Crystal record: Pb2Hg3SeTe4 (Immm)

Pb2Hg3SeTe4 was modelled from Pb2Cd3SeTe4 (Immm; itself made from CdTe by substitution) by replacing Cd by Hg.

Structure relaxed by r2SCAN in the program VASP. Relaxed separately: PBEsol (VASP) and the machine-learned potential SevenNet-0.

Computing times, on virtual CPUs of a shared Intel Xeon server
Method | k-points | One run
r2SCAN (VASP) | 8×8×8 | not given
r2SCAN (GPAW) | 8×8×8 | 60 min on 8 CPUs
PBEsol (VASP) | 8×8×8 | not given
HSE06 (VASP) | 8×8×8 | not given
SevenNet-0 | n/a | under 1 s on 1 CPU
One run is the wall time to compute the 10-atom cell from scratch, at fixed geometry with those k-points, plus any analysis of its bands, orbitals and charges, which differs between methods. HSE06 (VASP) takes its exact exchange from every second k-point along each axis.

A machine-learned potential finds that this structure, once disturbed, distorts and gains at least 45 meV per atom. The density of states is a broadened average over interpolated bands, and can be 20% or more from the value at the Fermi level itself.

The crystal is orthorhombic (Immm). Its primitive cell in POSCAR format:
Pb2Hg3SeTe4
1.0
-4.3192 0 0
0 6.4039 0
2.1596 -3.2019 -10.8375
Se Hg Te Pb
1 3 4 2
Direct
0 0.5 0
0 0 0
0.802 0.802 0.604
0.198 0.198 0.396
0.402 0.902 0.804
0.7949 0.2949 0.5899
0.2051 0.7051 0.4101
0.598 0.098 0.196
0.5959 0.5959 0.1918
0.4041 0.4041 0.8082

Property | Method and value
Formation energy (eV/atom) | r2SCAN gives −0.229, PBEsol gives −0.179, SevenNet-0 gives −0.205
Volume per atom (Å³) | r2SCAN gives 29.98, PBEsol gives 28.69, SevenNet-0 gives 31.02
Density of states at E_F (states/eV per atom) | r2SCAN gives 0.35, PBEsol gives 0.37

It has no band gap in r2SCAN. It has none in HSE06 either.

At 0 K, SevenNet-0 finds it unstable, with imaginary vibration at the zone centre (down to 60i cm⁻¹).